Cubic La2CoMnO6 from first principles

La2CoMnO6 was derived from La2TiVO6 (Fm-3m; itself made from LaTiO3 by substitution) by replacing V by Mn, then replacing Ti by Co.

How was it computed?
We optimised the atoms and lattice with plane-wave LDA, keeping the symmetry. For comparison we relaxed it with the machine-learned potential PET-OMat-S.

Computing times, on virtual CPUs of a shared Intel Xeon (Granite Rapids) server
Method | k-points | One run
LDA | 7×7×7 | 54 s on 1 CPU
HSE06 | 4×4×4 | 81 s on 4 CPUs
PET-OMat-S | n/a | under 1 s on 1 CPU
One run is the wall time to compute the 10-atom cell from scratch, at fixed geometry with those k-points, plus any analysis of its bands, orbitals and charges, which differs between methods.

A machine-learned potential finds that this structure, once disturbed, distorts and gains at least 43 meV per atom. The formation energy's elemental references include antiferromagnetic fcc Mn. Bulk La2CoMnO6 was computed with parallel spins. At its relaxed geometry under LDA, one antiparallel start ends about 35 meV per magnetic atom higher, and no other order was tried.

Where are the atoms?
The crystal is cubic (Fm-3m). Its primitive cell in fractional coordinates:
a, b, c = 5.313, 5.313, 5.313 Å; α, β, γ = 60°, 60°, 60°
O 0.7497 0.2503 0.2503
O 0.2503 0.7497 0.2503
O 0.2503 0.2503 0.7497
O 0.2503 0.7497 0.7497
O 0.7497 0.2503 0.7497
O 0.7497 0.7497 0.2503
Co 0 0 0
Mn 0.5 0.5 0.5
La 0.25 0.25 0.25
La 0.75 0.75 0.75

What does the calculation predict?
Property | Method and value
Formation energy (eV/atom) | LDA gives −2.787
Spin moment per atom (μB) | LDA gives 0.40
Volume per atom (Å³) | LDA gives 10.60, PET-OMat-S gives 11.60
Bulk modulus (GPa) | LDA gives 229, PET-OMat-S gives 159

It has no band gap in LDA, and the states at the Fermi level are mainly Co d and O p.

What is known of its stability?
At 0 K, LDA finds it unstable, with imaginary vibration at the zone centre (down to 141i cm⁻¹).